Relaxed structures: Nb3Si2

Biaxial strain was applied to Nb3Si2 in the (110) plane. Positive strain is tensile. The atoms and the rest of the lattice relaxed, so that the only stress is the imposed one.

Nb3Si2 (P4/mbm), relaxed in SCAN (VASP):
{"group": "P4/mbm", "cell": {"a": 6.734, "c": 3.511}, "sites": [["Nb", "2a", 0, 0, 0], ["Nb", "4h", 0.1723, 0.6723, 0.5], ["Si", "4g", 0.1274, 0.3726, 0]]}

Nb3Si2 (P4/mbm), -1% biaxial strain in the (110) plane, relaxed in r2SCAN (VASP):
{"group": "Cmmm", "cell": {"a": 9.417, "b": 9.576, "c": 3.468}, "sites": [["Nb", "4e", 0.25, 0.25, 0], ["Nb", "4h", 0.1718, 0, 0.5], ["Nb", "4j", 0, 0.3278, 0.5], ["Si", "4g", 0.1271, 0.5, 0], ["Si", "4i", 0, 0.1268, 0]]}

Nb3Si2 (P4/mbm), -1% biaxial strain in the (110) plane, relaxed in PBEsol (VASP):
{"group": "Cmmm", "cell": {"a": 9.379, "b": 9.541, "c": 3.437}, "sites": [["Nb", "4e", 0.25, 0.25, 0], ["Nb", "4h", 0.1712, 0, 0.5], ["Nb", "4j", 0, 0.3285, 0.5], ["Si", "4g", 0.1277, 0.5, 0], ["Si", "4i", 0, 0.1274, 0]]}

Nb3Si2 (P4/mbm), -2% biaxial strain in the (110) plane, relaxed in r2SCAN (VASP):
{"group": "Cmmm", "cell": {"a": 9.321, "b": 9.645, "c": 3.433}, "sites": [["Nb", "4e", 0.25, 0.25, 0], ["Nb", "4h", 0.1716, 0, 0.5], ["Nb", "4j", 0, 0.3277, 0.5], ["Si", "4g", 0.1271, 0.5, 0], ["Si", "4i", 0, 0.1265, 0]]}

Nb3Si2 (P4/mbm), -2% biaxial strain in the (110) plane, relaxed in PBEsol (VASP):
{"group": "Cmmm", "cell": {"a": 9.284, "b": 9.613, "c": 3.403}, "sites": [["Nb", "4e", 0.25, 0.25, 0], ["Nb", "4h", 0.1709, 0, 0.5], ["Nb", "4j", 0, 0.3284, 0.5], ["Si", "4g", 0.1277, 0.5, 0], ["Si", "4i", 0, 0.1272, 0]]}

Nb3Si2 (P4/mbm), -3% biaxial strain in the (110) plane, relaxed in r2SCAN (VASP):
{"group": "Cmmm", "cell": {"a": 9.226, "b": 9.721, "c": 3.398}, "sites": [["Nb", "4e", 0.25, 0.25, 0], ["Nb", "4h", 0.1713, 0, 0.5], ["Nb", "4j", 0, 0.3277, 0.5], ["Si", "4g", 0.127, 0.5, 0], ["Si", "4i", 0, 0.1263, 0]]}

Nb3Si2 (P4/mbm), -3% biaxial strain in the (110) plane, relaxed in PBEsol (VASP):
{"group": "Cmmm", "cell": {"a": 9.189, "b": 9.696, "c": 3.368}, "sites": [["Nb", "4e", 0.25, 0.25, 0], ["Nb", "4h", 0.1705, 0, 0.5], ["Nb", "4j", 0, 0.3286, 0.5], ["Si", "4g", 0.1277, 0.5, 0], ["Si", "4i", 0, 0.1271, 0]]}

Nb3Si2 (P4/mbm), -3% biaxial strain in the (110) plane, relaxed in SCAN (VASP):
{"group": "Cmmm", "cell": {"a": 9.238, "b": 9.753, "c": 3.405}, "sites": [["Nb", "4e", 0.25, 0.25, 0], ["Nb", "4h", 0.1706, 0, 0.5], ["Nb", "4j", 0, 0.3284, 0.5], ["Si", "4g", 0.1276, 0.5, 0], ["Si", "4i", 0, 0.1271, 0]]}

Nb3Si2 (P4/mbm), -3% biaxial strain in the (110) plane, other dimensions held, relaxed in r2SCAN (VASP):
{"group": "Cmmm", "cell": {"a": 9.226, "b": 9.512, "c": 3.398}, "sites": [["Nb", "4e", 0.25, 0.25, 0], ["Nb", "4h", 0.1719, 0, 0.5], ["Nb", "4j", 0, 0.3275, 0.5], ["Si", "4g", 0.1268, 0.5, 0], ["Si", "4i", 0, 0.1262, 0]]}

Nb3Si2 (P4/mbm), -3% biaxial strain in the (110) plane, other dimensions held, relaxed in PBEsol (VASP):
{"group": "Cmmm", "cell": {"a": 9.189, "b": 9.474, "c": 3.368}, "sites": [["Nb", "4e", 0.25, 0.25, 0], ["Nb", "4h", 0.1714, 0, 0.5], ["Nb", "4j", 0, 0.3281, 0.5], ["Si", "4g", 0.1274, 0.5, 0], ["Si", "4i", 0, 0.1268, 0]]}
